Relaxed structures: W3Sn

Superlattices of W3Sn and W3Pb were built with (111) interfaces. Each has n planes of Sn and then n of Pb, and n was varied. Each stands free: its atoms and lattice relaxed, so the two kinds of layer share one in-plane lattice. The two pure crystals are given unstrained, in the same structure.

W3Sn (Pm-3n), relaxed in AM05 (VASP):
{"group": "Pm-3n", "cell": {"a": 5.067}, "sites": [["Sn", "2a", 0, 0, 0], ["W", "6c", 0, 0.5, 0.25]]}

W3Sn (Pm-3n), relaxed in optPBE-vdW (VASP):
{"group": "Pm-3n", "cell": {"a": 5.156}, "sites": [["Sn", "2a", 0, 0, 0], ["W", "6c", 0, 0.5, 0.25]]}

W3Sn (Pm-3n), relaxed in SCAN (VASP):
{"group": "Pm-3n", "cell": {"a": 5.068}, "sites": [["Sn", "2a", 0, 0, 0], ["W", "6c", 0, 0.5, 0.25]]}

W6SnPb (Pm-3), 1 + 1 superlattice, relaxed in PBEsol (GPAW):
{"group": "Pm-3", "cell": {"a": 5.117}, "sites": [["Pb", "1a", 0, 0, 0], ["Sn", "1b", 0.5, 0.5, 0.5], ["W", "6f", 0, 0.5, 0.252]]}

W6SnPb (Pm-3), 1 + 1 superlattice, relaxed in AM05 (VASP):
{"group": "Pm-3", "cell": {"a": 5.095}, "sites": [["Pb", "1a", 0, 0, 0], ["Sn", "1b", 0.5, 0.5, 0.5], ["W", "6f", 0, 0.5, 0.2522]]}

W6SnPb (Pm-3), 1 + 1 superlattice, relaxed in optPBE-vdW (VASP):
{"group": "Pm-3", "cell": {"a": 5.188}, "sites": [["Pb", "1a", 0, 0, 0], ["Sn", "1b", 0.5, 0.5, 0.5], ["W", "6f", 0, 0.5, 0.2522]]}

W6SnPb (Pm-3), 1 + 1 superlattice, relaxed in SCAN (VASP):
{"group": "Pm-3", "cell": {"a": 5.095}, "sites": [["Pb", "1a", 0, 0, 0], ["Sn", "1b", 0.5, 0.5, 0.5], ["W", "6f", 0, 0.5, 0.2524]]}

W6SnPb (Pm-3), 1 + 1 superlattice, relaxed in HSE06 (VASP):
{"group": "Pm-3", "cell": {"a": 5.125}, "sites": [["Pb", "1a", 0, 0, 0], ["Sn", "1b", 0.5, 0.5, 0.5], ["W", "6f", 0, 0.5, 0.2521]]}

W6SnPb (F4132), 2 + 2 superlattice, relaxed in PBEsol (GPAW):
{"group": "F4_132", "cell": {"a": 10.233}, "sites": [["Pb", "8b", 0, 0, 0.5], ["Sn", "8a", 0, 0, 0], ["W", "48g", 0.0024, 0.125, 0.2476]]}

W3Pb (Pm-3n), relaxed in AM05 (VASP):
{"group": "Pm-3n", "cell": {"a": 5.122}, "sites": [["Pb", "2a", 0, 0, 0], ["W", "6c", 0, 0.5, 0.25]]}

W3Pb (Pm-3n), relaxed in optPBE-vdW (VASP):
{"group": "Pm-3n", "cell": {"a": 5.219}, "sites": [["Pb", "2a", 0, 0, 0], ["W", "6c", 0, 0.5, 0.25]]}

W3Pb (Pm-3n), relaxed in SCAN (VASP):
{"group": "Pm-3n", "cell": {"a": 5.122}, "sites": [["Pb", "2a", 0, 0, 0], ["W", "6c", 0, 0.5, 0.25]]}
